Relaxed structures: PdInSn

In PdInSn, every In atom was replaced by Al, Ga, Au or Bi. Each began in the structure of PdInSn, and the atoms and the lattice relaxed within its symmetry.

PdInSn (R3m), unstable to distortion according to a learned potential, relaxed in r2SCAN (VASP):
{"group": "R3m", "cell": {"a": 3.384, "c": 19.688}, "sites": [["In", "3a", 0, 0, 0.0105], ["Pd", "3a", 0, 0, 0.7789], ["Sn", "3a", 0, 0, 0.2106]]}

PdInSn (R3m), unstable to distortion according to a learned potential, relaxed in PBEsol (GPAW):
{"group": "R3m", "cell": {"a": 3.316, "c": 19.722}, "sites": [["In", "3a", 0, 0, 0.0101], ["Pd", "3a", 0, 0, 0.7786], ["Sn", "3a", 0, 0, 0.2113]]}

PdAlSn (R3m), unstable to distortion according to a learned potential, relaxed in PBEsol (GPAW):
{"group": "R3m", "cell": {"a": 3.161, "c": 19.006}, "sites": [["Al", "3a", 0, 0, 0.0114], ["Pd", "3a", 0, 0, 0.7708], ["Sn", "3a", 0, 0, 0.2179]]}

PdGaSn (R3m), unstable to distortion according to a learned potential, relaxed in PBEsol (GPAW):
{"group": "R3m", "cell": {"a": 3.186, "c": 19.018}, "sites": [["Ga", "3a", 0, 0, 0.0109], ["Pd", "3a", 0, 0, 0.7723], ["Sn", "3a", 0, 0, 0.2168]]}

PdAuSn (R3m), unstable to distortion according to a learned potential, relaxed in PBEsol (GPAW):
{"group": "R3m", "cell": {"a": 3.904, "c": 13.688}, "sites": [["Au", "3a", 0, 0, 0.9994], ["Pd", "3a", 0, 0, 0.783], ["Sn", "3a", 0, 0, 0.2176]]}

PdBiSn (R3m), unstable to distortion according to a learned potential, relaxed in PBEsol (GPAW):
{"group": "R3m", "cell": {"a": 3.545, "c": 19.508}, "sites": [["Bi", "3a", 0, 0, 0.0136], ["Pd", "3a", 0, 0, 0.7808], ["Sn", "3a", 0, 0, 0.2056]]}

PdAlSn (R3m), held on the lattice of PdInSn, relaxed in r2SCAN (VASP):
{"group": "R3m", "cell": {"a": 3.385, "c": 19.689}, "sites": [["Al", "3a", 0, 0, 0.0184], ["Pd", "3a", 0, 0, 0.7674], ["Sn", "3a", 0, 0, 0.2142]]}

PdAlSn (R3m), held on the lattice of PdInSn, relaxed in PBEsol (GPAW):
{"group": "R3m", "cell": {"a": 3.316, "c": 19.725}, "sites": [["Al", "3a", 0, 0, 0.9836], ["Pd", "3a", 0, 0, 0.2307], ["Sn", "3a", 0, 0, 0.7857]]}
